Crystal record: LaSi6 (P4/nbm)

LaSi6 was derived from LaAl6 (P4/nbm; itself made from LaGa6 by substitution) by replacing Al by Si.

We optimised the atoms and lattice with plane-wave PBEsol in VASP, keeping the symmetry. For comparison we relaxed it with the machine-learned potential MACE-MPA-0.

Computing times, on virtual CPUs of a shared server
Method | k-points | One run
PBEsol (VASP) | 6×6×4 | 3.6 min on 1 CPU
MACE-MPA-0 | n/a | under 1 s on 1 CPU
One run is the wall time to compute the 14-atom cell from scratch, at fixed geometry with those k-points, plus any analysis of its bands, orbitals and charges, which differs between methods.

A machine-learned potential finds that this structure, once disturbed, distorts and gains at least 16 meV per atom. The density of states is a broadened average over interpolated bands, and can be 20% or more from the value at the Fermi level itself.

The crystal is tetragonal (P4/nbm). Its primitive cell in extended XYZ format, in Å:
14
Lattice="5.6552 0 0 0 5.6552 0 0 0 7.7115" pbc="T T T"
Si 2.828 2.828 1.62
Si 0 0 6.091
Si 2.828 2.828 6.091
Si 0 0 1.62
Si 0.876 3.703 2.868
Si 4.78 1.952 2.868
Si 3.703 0.876 4.844
Si 1.952 4.78 4.844
Si 0.876 1.952 4.844
Si 4.78 3.703 4.844
Si 3.703 4.78 2.868
Si 1.952 0.876 2.868
La 0 2.828 0
La 2.828 0 0

Property | Method and value
Formation energy (eV/atom) | PBEsol gives −0.063, MACE-MPA-0 gives −0.031
Volume per atom (Å³) | PBEsol gives 17.62, MACE-MPA-0 gives 18.21
Bulk modulus (GPa) | MACE-MPA-0 gives 98
Density of states within 0.4 eV of E_F (states/eV per atom) | PBEsol gives 0.46

It has no band gap in PBEsol, and the states at the Fermi level are mainly Si p and La d.

At 0 K, MACE-MPA-0 finds no imaginary vibration in a supercell of 56 atoms.